Relaxed structures: VRuGa

In VRuGa, one V atom in 9 was replaced by Mn, Mo or W. All runs used one cell of 27 atoms, in which the atoms and the lattice relaxed.

VRuGa (I4mm), relaxed in HSE06:
{"group": "I4mm", "cell": {"a": 2.981, "c": 9.052}, "sites": [["Ga", "2a", 0, 0, 0.6729], ["Ru", "2a", 0, 0, 0.3502], ["V", "2a", 0, 0, 0.9982]]}

VRuGa (I4mm), relaxed in HSE12:
{"group": "I4mm", "cell": {"a": 2.971, "c": 9.066}, "sites": [["Ga", "2a", 0, 0, 0.6728], ["Ru", "2a", 0, 0, 0.3505], ["V", "2a", 0, 0, 0.998]]}

Mn substituting for V in VRuGa (I4mm), 1 in 9, spin-polarized, relaxed in r2SCAN:
{"group": "I4mm", "cell": {"a": 9.063, "c": 8.889}, "sites": [["Ga", "2a", 0, 0, 0.6752], ["Ga", "8c", 0.1678, 0.1678, 0.1742], ["Ga", "8d", 0, 0.3339, 0.6729], ["Mn", "2a", 0, 0, 0.0092], ["Ru", "2a", 0, 0, 0.3485], ["Ru", "8c", 0.1679, 0.1679, 0.8458], ["Ru", "8d", 0, 0.3331, 0.3483], ["V", "8c", 0.1672, 0.1672, 0.5005], ["V", "8d", 0, 0.3325, 0.998]]}

Mn substituting for V in VRuGa (I4mm), 1 in 9, spin-polarized, relaxed in PBEsol:
{"group": "I4mm", "cell": {"a": 8.964, "c": 8.893}, "sites": [["Ga", "2a", 0, 0, 0.6711], ["Ga", "8c", 0.1648, 0.1648, 0.1741], ["Ga", "8d", 0, 0.3346, 0.6722], ["Mn", "2a", 0, 0, 0.0084], ["Ru", "2a", 0, 0, 0.3521], ["Ru", "8c", 0.1656, 0.1656, 0.8452], ["Ru", "8d", 0, 0.3339, 0.3487], ["V", "8c", 0.1688, 0.1688, 0.5005], ["V", "8d", 0, 0.33, 0.9992]]}

Mo substituting for V in VRuGa (I4mm), 1 in 9, relaxed in r2SCAN:
{"group": "I4mm", "cell": {"a": 9.034, "c": 9.003}, "sites": [["Ga", "2a", 0, 0, 0.6714], ["Ga", "8c", 0.1684, 0.1684, 0.1765], ["Ga", "8d", 0, 0.3348, 0.6719], ["Mo", "2a", 0, 0, 0.0077], ["Ru", "2a", 0, 0, 0.3518], ["Ru", "8c", 0.1676, 0.1676, 0.8443], ["Ru", "8d", 0, 0.3343, 0.3498], ["V", "8c", 0.1671, 0.1671, 0.4986], ["V", "8d", 0, 0.3308, 0.9991]]}

Mo substituting for V in VRuGa (I4mm), 1 in 9, relaxed in PBEsol:
{"group": "I4mm", "cell": {"a": 8.998, "c": 8.948}, "sites": [["Ga", "2a", 0, 0, 0.6705], ["Ga", "8c", 0.1681, 0.1681, 0.177], ["Ga", "8d", 0, 0.335, 0.6716], ["Mo", "2a", 0, 0, 0.008], ["Ru", "2a", 0, 0, 0.352], ["Ru", "8c", 0.1674, 0.1674, 0.8434], ["Ru", "8d", 0, 0.3345, 0.3496], ["V", "8c", 0.1676, 0.1676, 0.4989], ["V", "8d", 0, 0.3302, 0.9997]]}

Mo substituting for V in VRuGa (I4mm), 1 in 9, relaxed in HSE06:
{"group": "I4mm", "cell": {"a": 8.949, "c": 9.108}, "sites": [["Ga", "2a", 0, 0, 0.6718], ["Ga", "8c", 0.1691, 0.1691, 0.1761], ["Ga", "8d", 0, 0.3348, 0.6718], ["Mo", "2a", 0, 0, 0.0077], ["Ru", "2a", 0, 0, 0.352], ["Ru", "8c", 0.1676, 0.1676, 0.8462], ["Ru", "8d", 0, 0.3341, 0.3515], ["V", "8c", 0.1663, 0.1663, 0.497], ["V", "8d", 0, 0.3308, 0.9974]]}

Mo substituting for V in VRuGa (I4mm), 1 in 9, relaxed in HSE12:
{"group": "I4mm", "cell": {"a": 8.922, "c": 9.119}, "sites": [["Ga", "2a", 0, 0, 0.6721], ["Ga", "8c", 0.1694, 0.1694, 0.1759], ["Ga", "8d", 0, 0.3348, 0.6718], ["Mo", "2a", 0, 0, 0.0077], ["Ru", "2a", 0, 0, 0.3517], ["Ru", "8c", 0.1676, 0.1676, 0.8467], ["Ru", "8d", 0, 0.334, 0.3518], ["V", "8c", 0.1658, 0.1658, 0.4967], ["V", "8d", 0, 0.3309, 0.997]]}

W substituting for V in VRuGa (I4mm), 1 in 9, relaxed in r2SCAN:
{"group": "I4mm", "cell": {"a": 9.033, "c": 9.016}, "sites": [["Ga", "2a", 0, 0, 0.6703], ["Ga", "8c", 0.1689, 0.1689, 0.1768], ["Ga", "8d", 0, 0.3349, 0.6719], ["Ru", "2a", 0, 0, 0.3503], ["Ru", "8c", 0.1673, 0.1673, 0.8445], ["Ru", "8d", 0, 0.3343, 0.35], ["V", "8c", 0.1668, 0.1668, 0.4984], ["V", "8d", 0, 0.3308, 0.9996], ["W", "2a", 0, 0, 0.0065]]}

W substituting for V in VRuGa (I4mm), 1 in 9, relaxed in PBEsol:
{"group": "I4mm", "cell": {"a": 8.999, "c": 8.96}, "sites": [["Ga", "2a", 0, 0, 0.67], ["Ga", "8c", 0.1689, 0.1689, 0.1769], ["Ga", "8d", 0, 0.3347, 0.6718], ["Ru", "2a", 0, 0, 0.3499], ["Ru", "8c", 0.1672, 0.1672, 0.844], ["Ru", "8d", 0, 0.3344, 0.3495], ["V", "8c", 0.1669, 0.1669, 0.4988], ["V", "8d", 0, 0.3309, 0.0002], ["W", "2a", 0, 0, 0.0068]]}

W substituting for V in VRuGa (I4mm), 1 in 9, relaxed in HSE06:
{"group": "I4mm", "cell": {"a": 8.947, "c": 9.127}, "sites": [["Ga", "2a", 0, 0, 0.6708], ["Ga", "8c", 0.1696, 0.1696, 0.1765], ["Ga", "8d", 0, 0.335, 0.6718], ["Ru", "2a", 0, 0, 0.3508], ["Ru", "8c", 0.1673, 0.1673, 0.8462], ["Ru", "8d", 0, 0.334, 0.3517], ["V", "8c", 0.1661, 0.1661, 0.497], ["V", "8d", 0, 0.3306, 0.9978], ["W", "2a", 0, 0, 0.0064]]}

W substituting for V in VRuGa (I4mm), 1 in 9, relaxed in HSE12:
{"group": "I4mm", "cell": {"a": 8.92, "c": 9.137}, "sites": [["Ga", "2a", 0, 0, 0.671], ["Ga", "8c", 0.1699, 0.1699, 0.1764], ["Ga", "8d", 0, 0.335, 0.6718], ["Ru", "2a", 0, 0, 0.3506], ["Ru", "8c", 0.1674, 0.1674, 0.8466], ["Ru", "8d", 0, 0.3339, 0.352], ["V", "8c", 0.1657, 0.1657, 0.4967], ["V", "8d", 0, 0.3306, 0.9975], ["W", "2a", 0, 0, 0.0064]]}
